Crystal record: Ag4Hg2Sn2Se3S5 (P1)

This crystal was derived from Ag2HgSnSe4 (Pmn21) by replacing 62.5% of the Se by S in an ordered pattern.

We optimised the atoms and lattice with plane-wave r2SCAN in VASP. We then ran the hybrid HSE06 (VASP) on the result. For comparison we relaxed it with PBEsol (VASP) and the machine-learned potential SevenNet-0.

Computing times, on virtual CPUs of a shared Intel Xeon server
Method | k-points | One run
r2SCAN (VASP) | 3×4×4 | not given
r2SCAN (GPAW) | 3×4×4 | 20 min on 8 CPUs
PBEsol (VASP) | 3×4×4 | not given
SCAN (VASP) | 3×4×4 | not given
MS-PBEl (VASP) | 3×4×4 | not given
B1WC (VASP) | 2×2×2 | not given
HSE06 (VASP) | 2×2×2 | not given
SevenNet-0 | n/a | under 1 s on 1 CPU
One run is the wall time to compute the 16-atom cell from scratch, at fixed geometry with those k-points, plus any analysis of its bands, orbitals and charges, which differs between methods.

Spin-orbit coupling is left out of the properties listed below, though the crystal holds Hg. The formation energy's elemental references include the S8 molecule.

The crystal is triclinic (P1). Its primitive cell in extended XYZ format, in Å:
16
Lattice="8.2453 0.0088 0.0058 0.0076 7.3026 0.0054 0.0047 0.0052 6.8988" pbc="T T T"
S 0.032 4.684 0.986
S 4.127 2.57 4.399
S 0.021 2.353 4.582
S 2.097 6.048 4.333
S 6.253 1.266 0.914
Se 4.175 5.001 1.059
Se 1.986 1.11 0.965
Se 6.118 6.193 4.412
Ag 1.96 5.942 6.826
Ag 2.109 1.212 3.636
Ag 6.409 6.16 0.157
Ag 6.188 1.424 3.427
Sn 8.216 2.442 0.118
Sn 4.084 4.854 3.6
Hg 8.195 4.725 3.6
Hg 4.082 2.536 0.11

At 0 K, SevenNet-0 finds no imaginary vibration in a supercell of 32 atoms.

Method | Band gap (eV) | Formation energy (eV/atom) | Volume per atom (Å³) | Bulk modulus (GPa)
r2SCAN | 0.21 | −0.301 | 25.96 | n/a
HSE06 | 0.85 | n/a | n/a | n/a
PBEsol | 0.00 | −0.225 | 25.15 | n/a
SevenNet-0 | n/a | −0.245 | 26.91 | 44

The r2SCAN gap is so narrow that the bands may be crossed or inverted.